Relaxed structures: La2Sb

Films of La2Sb with (101) faces were cut to different thicknesses. Each has the bulk's composition, and bare surfaces. The in-plane lattice was held at the bulk's, and all atoms relaxed.

La2Sb (P4/nmm), relaxed in r2SCAN:
{"group": "P4/nmm", "origin": 2, "cell": {"a": 4.684, "c": 9.158}, "sites": [["La", "2a", 0.25, 0.75, 0], ["La", "2c", 0.25, 0.25, 0.6417], ["Sb", "2c", 0.25, 0.25, 0.2786]]}

La2Sb (P4/nmm), relaxed in PBEsol:
{"group": "P4/nmm", "origin": 2, "cell": {"a": 4.591, "c": 9.023}, "sites": [["La", "2a", 0.25, 0.75, 0], ["La", "2c", 0.25, 0.25, 0.6403], ["Sb", "2c", 0.25, 0.25, 0.2772]]}

The (101) surface of La2Sb (P4/nmm), 4.1 Å film, relaxed in r2SCAN:
6
Lattice="10.286 0 0 0 4.6846 0 0 0 16.1946" pbc="T T F"
La 1.419 0 7.074
La 8.717 0 7.074
Sb 5.069 0 7.509
Sb 10.212 2.342 8.686
La 3.575 2.342 9.121
La 6.563 2.342 9.121

The (101) surface of La2Sb (P4/nmm), 4.1 Å film, relaxed in PBEsol:
6
Lattice="10.1238 0 0 0 4.5911 0 0 0 16.1946" pbc="T T F"
La 1.421 0 7.097
La 8.557 0 7.097
Sb 4.988 0 7.496
Sb 10.051 2.296 8.699
La 3.495 2.296 9.098
La 6.483 2.296 9.097

The (101) surface of La2Sb (P4/nmm), 8.2 Å film, relaxed in r2SCAN:
12
Lattice="10.286 0 0 0 4.6846 0 0 0 20.2869" pbc="T T F"
La 1.984 0 6.944
La 8.157 0 6.927
Sb 0.047 2.342 7.967
Sb 4.922 0 8.068
La 7 2.342 9.074
La 3.078 2.342 9.875
La 10.086 0 10.412
La 6.164 0 11.213
Sb 8.242 2.342 12.219
Sb 2.831 0 12.32
La 0.894 2.342 13.343
La 5.007 2.342 13.36

The (101) surface of La2Sb (P4/nmm), 8.2 Å film, relaxed in PBEsol:
12
Lattice="10.1238 0 0 0 4.5911 0 0 0 20.2869" pbc="T T F"
La 1.918 0 6.954
La 8.119 0 7.011
Sb 4.878 0 8.017
Sb 0.085 2.296 8.177
La 6.91 2.296 9.127
La 3.081 2.296 9.789
La 9.876 0 10.498
La 6.047 0 11.159
Sb 2.748 0 12.11
Sb 8.078 2.296 12.27
La 0.915 2.296 13.333
La 4.838 2.296 13.276

The (101) surface of La2Sb (P4/nmm), 12.3 Å film, relaxed in r2SCAN:
18
Lattice="10.286 0 0 0 4.6846 0 0 0 24.3791" pbc="T T F"
La 1.91 0 6.891
La 8.254 0 6.927
Sb 4.903 0 7.924
Sb 0.092 2.342 8.161
La 6.979 2.342 8.98
La 3.113 2.342 9.753
La 10.063 0 10.5
La 6.076 0 11.123
Sb 2.741 0 12.171
Sb 8.306 2.342 12.208
La 4.972 2.342 13.256
La 0.985 2.342 13.88
La 7.934 0 14.626
La 4.069 0 15.399
Sb 0.67 0 16.218
Sb 6.144 2.342 16.455
La 2.793 2.342 17.452
La 9.138 2.342 17.488

The (101) surface of La2Sb (P4/nmm), 12.3 Å film, relaxed in PBEsol:
18
Lattice="10.1238 0 0 0 4.5911 0 0 0 24.3791" pbc="T T F"
La 1.845 0 6.972
La 8.194 0 7.038
Sb 4.835 0 7.964
Sb 0.082 2.296 8.324
La 6.869 2.296 9.047
La 3.084 2.296 9.761
La 9.895 0 10.59
La 5.991 0 11.131
Sb 2.725 0 12.139
Sb 8.148 2.296 12.24
La 4.882 2.296 13.249
La 0.979 2.296 13.79
La 7.789 0 14.619
La 4.004 0 15.332
Sb 0.668 0 16.056
Sb 6.038 2.296 16.415
La 2.679 2.296 17.341
La 9.028 2.296 17.407

The (101) surface of La2Sb (P4/nmm), 16.4 Å film, relaxed in r2SCAN:
24
Lattice="10.286 0 0 0 4.6846 0 0 0 28.4714" pbc="T T F"
La 1.913 0 6.843
La 8.226 0 6.886
Sb 4.906 0 7.893
Sb 0.078 2.342 8.105
La 6.987 2.342 8.965
La 3.104 2.342 9.693
La 10.043 0 10.461
La 6.068 0 11.107
Sb 2.696 0 12.081
Sb 8.31 2.342 12.22
La 4.957 2.342 13.231
La 0.989 2.342 13.811
La 7.942 0 14.66
La 3.974 0 15.24
Sb 0.621 0 16.252
Sb 6.235 2.342 16.39
La 2.863 2.342 17.365
La 9.174 2.342 18.01
La 5.827 0 18.778
La 1.944 0 19.507
Sb 8.853 0 20.366
Sb 4.025 2.342 20.579
La 0.705 2.342 21.586
La 7.018 2.342 21.629

The (101) surface of La2Sb (P4/nmm), 16.4 Å film, relaxed in PBEsol:
24
Lattice="10.1238 0 0 0 4.5911 0 0 0 28.4714" pbc="T T F"
La 1.81 0 6.956
La 8.176 0 7.032
Sb 4.8 0 7.967
Sb 0.056 2.296 8.329
La 6.844 2.296 9.044
La 3.058 2.296 9.753
La 9.86 0 10.604
La 5.964 0 11.131
Sb 2.656 0 12.11
Sb 8.124 2.296 12.27
La 4.846 2.296 13.273
La 0.953 2.296 13.813
La 7.837 0 14.658
La 3.944 0 15.198
Sb 0.666 0 16.202
Sb 6.134 2.296 16.362
La 2.827 2.296 17.341
La 9.054 2.296 17.868
La 5.733 0 18.719
La 1.946 0 19.428
Sb 8.734 0 20.142
Sb 3.991 2.296 20.505
La 0.614 2.296 21.439
La 6.98 2.296 21.515
